Relaxed structures: CuInSe2

In CuInSe2, one In atom in 8 was replaced by Al, Ga or Sn. All runs used one cell of 32 atoms, in which the atoms and the lattice relaxed.

Al substituting for In in CuInSe2 (I-42d), 1 in 8, relaxed in PBEsol (VASP):
{"group": "I-4", "cell": {"a": 8.126, "c": 23.051}, "sites": [["Al", "2b", 0, 0, 0.5], ["Cu", "4e", 0, 0, 0.2465], ["Cu", "4f", 0, 0.5, 0.0002], ["Cu", "8g", 0.2443, 0.7545, 0.3767], ["In", "2a", 0, 0, 0], ["In", "2c", 0, 0.5, 0.25], ["In", "2d", 0, 0.5, 0.75], ["In", "8g", 0.2461, 0.7523, 0.6238], ["Se", "8g", 0.0148, 0.7487, 0.4424], ["Se", "8g", 0.0172, 0.2301, 0.6886], ["Se", "8g", 0.0173, 0.2371, 0.1849], ["Se", "8g", 0.0176, 0.7328, 0.9374]]}

Ga substituting for In in CuInSe2 (I-42d), 1 in 8, relaxed in PBEsol (VASP):
{"group": "I-4", "cell": {"a": 8.13, "c": 23.075}, "sites": [["Cu", "4e", 0, 0, 0.2469], ["Cu", "4f", 0, 0.5, 0.0006], ["Cu", "8g", 0.2448, 0.7538, 0.3765], ["Ga", "2b", 0, 0, 0.5], ["In", "2a", 0, 0, 0], ["In", "2c", 0, 0.5, 0.25], ["In", "2d", 0, 0.5, 0.75], ["In", "8g", 0.2466, 0.7526, 0.6238], ["Se", "8g", 0.0159, 0.7465, 0.4418], ["Se", "8g", 0.017, 0.2306, 0.6885], ["Se", "8g", 0.0172, 0.2366, 0.1852], ["Se", "8g", 0.0173, 0.7328, 0.9374]]}

Sn substituting for In in CuInSe2 (I-42d), 1 in 8, relaxed in PBEsol (VASP):
{"group": "I-4", "cell": {"a": 8.179, "c": 23.251}, "sites": [["Cu", "4e", 0, 0, 0.2517], ["Cu", "4f", 0, 0.5, 0.5017], ["Cu", "8g", 0.2488, 0.7492, 0.3748], ["In", "2a", 0, 0, 0], ["In", "2c", 0, 0.5, 0.25], ["In", "2d", 0, 0.5, 0.75], ["In", "8g", 0.2463, 0.7516, 0.1261], ["Se", "8g", 0.0154, 0.7229, 0.4358], ["Se", "8g", 0.0159, 0.2345, 0.6868], ["Se", "8g", 0.0169, 0.7348, 0.937], ["Se", "8g", 0.0186, 0.2314, 0.189], ["Sn", "2b", 0, 0, 0.5]]}
